Computed properties of SnMoSe4 (I-4)

SnMoSe4 was modelled from SnGeSe4 (I-4; itself made from GeSe2 by substitution) by replacing Ge by Mo.

The geometry is from PBEsol (VASP, 500 eV cutoff) under symmetry constraints. Values from the machine-learned potential PET-OMAD-S, MS2 (VASP) and LDA (GPAW) follow a separate relaxation.

Computing times, on virtual CPUs of a shared Intel Xeon server
Method | k-points | One run
PBEsol (VASP) | 6×6×6 | not given
LDA (GPAW) | 6×6×6 | 1.7 min on 2 CPUs
MS2 (VASP) | 6×6×6 | not given
PET-OMAD-S | n/a | under 1 s on 1 CPU
One run is the wall time to compute the 6-atom cell from scratch, at fixed geometry with those k-points, plus any analysis of its bands, orbitals and charges, which differs between methods.

A machine-learned potential finds that this structure, once disturbed, distorts and gains at least 6 meV per atom.

The crystal is tetragonal (I-4). Its primitive cell in extended XYZ format, in Å:
6
Lattice="-2.8421 2.8421 5.5299 2.8421 -2.8421 5.5299 2.8421 2.8421 -5.5299" pbc="T T T"
Mo 0 2.842 2.765
Se 1.108 1.271 4.085
Se 1.271 -1.108 6.975
Se 1.571 3.95 1.445
Se 1.734 1.571 -1.445
Sn 0 0 0

Sn has 4 Se at 2.75 Å; Mo has 4 Se at 2.33 Å.

Method | Formation energy (eV/atom) | Volume per atom (Å³) | Highest TO phonon at Γ (cm⁻¹)
PBEsol | −0.156 | 29.78 | 320
PET-OMAD-S | −0.148 | 29.87 | 325
MS2 | n/a | 31.16 | n/a
LDA | −0.138 | 27.98 | 322

It has no band gap in PBEsol.

At 0 K, PBEsol finds almost no stiffness against one strain.